Trigonal Al4C2Sn from first principles

Al4C2Sn was modelled from Al4C2Si (R3m; itself made from Al4C3 by substitution) by replacing Si by Sn.

How was it computed?
The geometry is from PBE (420 eV cutoff) under symmetry constraints. Values from the machine-learned potential PET-MAD-S 1.6 and r2SCAN follow a separate relaxation.

Computing times, on virtual CPUs of a shared Intel Xeon (Granite Rapids) server
Method | k-points | One run
PBE | 12×12×12 | 1.8 min on 1 CPU
r2SCAN | 12×12×12 | 2.7 min on 1 CPU
PET-MAD-S 1.6 | n/a | under 1 s on 1 CPU
One run is the wall time to compute the 7-atom cell from scratch, at fixed geometry with those k-points, plus any analysis of its bands, orbitals and charges, which differs between methods.

A machine-learned potential finds that this structure, once disturbed, distorts and gains at least 40 meV per atom. The density of states is a broadened average over interpolated bands, and can be 20% or more from the value at the Fermi level itself. The formation energy's elemental references include diamond-cubic C.

Where are the atoms?
The crystal is trigonal (R3m). Its primitive cell in POSCAR format:
Al4C2Sn
1.0
1.6333 0.943 11.9103
-1.6333 0.943 11.9103
0 -1.8859 11.9103
C Al Sn
2 4 1
Direct
0.7668 0.7668 0.7668
0.0181 0.0181 0.0181
0.8313 0.8313 0.8313
0.1074 0.1074 0.1074
0.7115 0.7115 0.7115
0.3213 0.3213 0.3213
0.2436 0.2436 0.2436

What does the calculation predict?
Method | Formation energy (eV/atom) | Volume per atom (Å³) | Density of states at E_F (states/eV per atom)
PBE | 0.077 | 15.72 | 0.21
PET-MAD-S 1.6 | 0.050 | 15.16 | n/a
r2SCAN | 0.048 | 15.37 | 0.21

It has no band gap in PBE, and the states at the Fermi level are mainly Al p, Al s and Sn p.

What is known of its stability?
At 0 K, PET-MAD-S 1.6 finds a vibration that is very soft or unstable. In PBE it is unstable against its elements.